Trigonal Cs4BiTaBr12 from first principles

Cs4BiTaBr12 was modelled from Cs4BiTaF12 (P-3m1; itself made from Cs2ZrF6 by substitution) by replacing F by Br.

How was it computed?
Structure relaxed by PBE in the program Quantum ESPRESSO. Also run on that structure: the hybrid HSEsol (VASP). Relaxed separately: the machine-learned potential PET-MAD-S 1.6+D3(BJ).

Computing times, on virtual CPUs of a shared server
Method | k-points | One run
PBE (Quantum ESPRESSO) | 3×3×2 | 3.9 min on 8 CPUs
HSEsol (VASP) | 2×2×1 | not given
PET-MAD-S 1.6+D3(BJ) | n/a | under 1 s on 1 CPU
One run is the wall time to compute the 18-atom cell from scratch, at fixed geometry with those k-points, plus any analysis of its bands, orbitals and charges, which differs between methods.

The HSEsol k-mesh misses a band edge, which was reached by a step of 0.08 eV along the PBE bands. Spin-orbit coupling is left out of the properties listed below, though the crystal holds Bi. The formation energy's elemental references include the Br2 molecule.

What does the calculation predict?
Property | Method and value
Band gap (eV) | PBE gives 1.13, HSEsol gives 1.82
Formation energy (eV/atom) | PBE gives −1.425, PET-MAD-S 1.6+D3(BJ) gives −1.696
Volume per atom (Å³) | PBE gives 42.63, PET-MAD-S 1.6+D3(BJ) gives 36.16
Bulk modulus (GPa) | PET-MAD-S 1.6+D3(BJ) gives 11
Harmonic-mean hole mass (m_e) | PBE gives 2.44

In PBE the gap is indirect; the valence edge is mainly Br p; the conduction edge is mainly Ta d. mBJ in the program VASP has no result, as it failed a test of convergence.

What is known of its stability?
At 0 K, PET-MAD-S 1.6+D3(BJ) finds a vibration that is very soft or unstable.

Where are the atoms?
Trigonal, P-3m1 (No. 164), with a = 8.044 Å, c = 13.696 Å
Br 6i (0.3365, 0.1683, 0.3771), 6i (0.1492, 0.2984, 0.1064)
Cs 2d (2/3, 1/3, 0.1724), 2d (1/3, 2/3, 0.4127)
Ta 1a (0, 0, 0)
Bi 1b (0, 0, 1/2)